Relaxed structures: Ga3B3N4P2

Hydrostatic pressure was applied to Ga3B3N4P2. The atoms and the lattice relaxed at each pressure.

Ga3B3N4P2 (P3m1), at 1.5 GPa, relaxed in rev-vdW-DF2 (VASP):
{"group": "P3m1", "cell": {"a": 2.807, "c": 20.331}, "sites": [["B", "1b", "1/3", "2/3", 0.2377], ["B", "1b", "1/3", "2/3", 0.4359], ["B", "1b", "1/3", "2/3", 0.5903], ["Ga", "1b", "1/3", "2/3", 0.1305], ["Ga", "1b", "1/3", "2/3", 0.7703], ["Ga", "1b", "1/3", "2/3", 0.9108], ["N", "1a", 0, 0, 0.4354], ["N", "1a", 0, 0, 0.7287], ["N", "1c", "2/3", "1/3", 0.5891], ["N", "1c", "2/3", "1/3", 0.8653], ["P", "1a", 0, 0, 0.0224], ["P", "1c", "2/3", "1/3", 0.2835]]}

Ga3B3N4P2 (P3m1), at 1.5 GPa, relaxed in r2SCAN+rVV10 (VASP):
{"group": "P3m1", "cell": {"a": 2.798, "c": 20.339}, "sites": [["B", "1b", "1/3", "2/3", 0.2354], ["B", "1b", "1/3", "2/3", 0.4364], ["B", "1b", "1/3", "2/3", 0.5923], ["Ga", "1b", "1/3", "2/3", 0.1283], ["Ga", "1b", "1/3", "2/3", 0.7717], ["Ga", "1b", "1/3", "2/3", 0.9105], ["N", "1a", 0, 0, 0.4359], ["N", "1a", 0, 0, 0.7308], ["N", "1c", "2/3", "1/3", 0.591], ["N", "1c", "2/3", "1/3", 0.8659], ["P", "1a", 0, 0, 0.0214], ["P", "1c", "2/3", "1/3", 0.2804]]}

Ga3B3N4P2 (P3m1), at 3 GPa, relaxed in rev-vdW-DF2 (VASP):
{"group": "P3m1", "cell": {"a": 2.795, "c": 19.995}, "sites": [["B", "1b", "1/3", "2/3", 0.2403], ["B", "1b", "1/3", "2/3", 0.4374], ["B", "1b", "1/3", "2/3", 0.5893], ["Ga", "1b", "1/3", "2/3", 0.1318], ["Ga", "1b", "1/3", "2/3", 0.7691], ["Ga", "1b", "1/3", "2/3", 0.9101], ["N", "1a", 0, 0, 0.4367], ["N", "1a", 0, 0, 0.7255], ["N", "1c", "2/3", "1/3", 0.5879], ["N", "1c", "2/3", "1/3", 0.8628], ["P", "1a", 0, 0, 0.022], ["P", "1c", "2/3", "1/3", 0.287]]}

Ga3B3N4P2 (P3m1), at 3 GPa, relaxed in r2SCAN+rVV10 (VASP):
{"group": "P3m1", "cell": {"a": 2.786, "c": 20.009}, "sites": [["B", "1b", "1/3", "2/3", 0.2376], ["B", "1b", "1/3", "2/3", 0.4376], ["B", "1b", "1/3", "2/3", 0.5915], ["Ga", "1b", "1/3", "2/3", 0.1291], ["Ga", "1b", "1/3", "2/3", 0.771], ["Ga", "1b", "1/3", "2/3", 0.91], ["N", "1a", 0, 0, 0.4371], ["N", "1a", 0, 0, 0.7279], ["N", "1c", "2/3", "1/3", 0.5901], ["N", "1c", "2/3", "1/3", 0.8635], ["P", "1a", 0, 0, 0.021], ["P", "1c", "2/3", "1/3", 0.2836]]}

Ga3B3N4P2 (P3m1), at 4.5 GPa, relaxed in rev-vdW-DF2 (VASP):
{"group": "P3m1", "cell": {"a": 2.784, "c": 19.731}, "sites": [["B", "1b", "1/3", "2/3", 0.2422], ["B", "1b", "1/3", "2/3", 0.4386], ["B", "1b", "1/3", "2/3", 0.5887], ["Ga", "1b", "1/3", "2/3", 0.1326], ["Ga", "1b", "1/3", "2/3", 0.7688], ["Ga", "1b", "1/3", "2/3", 0.9095], ["N", "1a", 0, 0, 0.4378], ["N", "1a", 0, 0, 0.723], ["N", "1c", "2/3", "1/3", 0.5871], ["N", "1c", "2/3", "1/3", 0.8604], ["P", "1a", 0, 0, 0.0214], ["P", "1c", "2/3", "1/3", 0.2897]]}

Ga3B3N4P2 (P3m1), at 6 GPa, relaxed in rev-vdW-DF2 (VASP):
{"group": "P3m1", "cell": {"a": 2.774, "c": 19.521}, "sites": [["B", "1b", "1/3", "2/3", 0.2432], ["B", "1b", "1/3", "2/3", 0.4395], ["B", "1b", "1/3", "2/3", 0.5882], ["Ga", "1b", "1/3", "2/3", 0.1332], ["Ga", "1b", "1/3", "2/3", 0.7683], ["Ga", "1b", "1/3", "2/3", 0.9094], ["N", "1a", 0, 0, 0.4386], ["N", "1a", 0, 0, 0.721], ["N", "1c", "2/3", "1/3", 0.5865], ["N", "1c", "2/3", "1/3", 0.859], ["P", "1a", 0, 0, 0.0214], ["P", "1c", "2/3", "1/3", 0.2917]]}

Ga3B3N4P2 (P3m1), at 6 GPa, relaxed in r2SCAN+rVV10 (VASP):
{"group": "P3m1", "cell": {"a": 2.767, "c": 19.532}, "sites": [["B", "1b", "1/3", "2/3", 0.2409], ["B", "1b", "1/3", "2/3", 0.4392], ["B", "1b", "1/3", "2/3", 0.5898], ["Ga", "1b", "1/3", "2/3", 0.131], ["Ga", "1b", "1/3", "2/3", 0.77], ["Ga", "1b", "1/3", "2/3", 0.9096], ["N", "1a", 0, 0, 0.4384], ["N", "1a", 0, 0, 0.7236], ["N", "1c", "2/3", "1/3", 0.588], ["N", "1c", "2/3", "1/3", 0.8602], ["P", "1a", 0, 0, 0.0208], ["P", "1c", "2/3", "1/3", 0.2885]]}
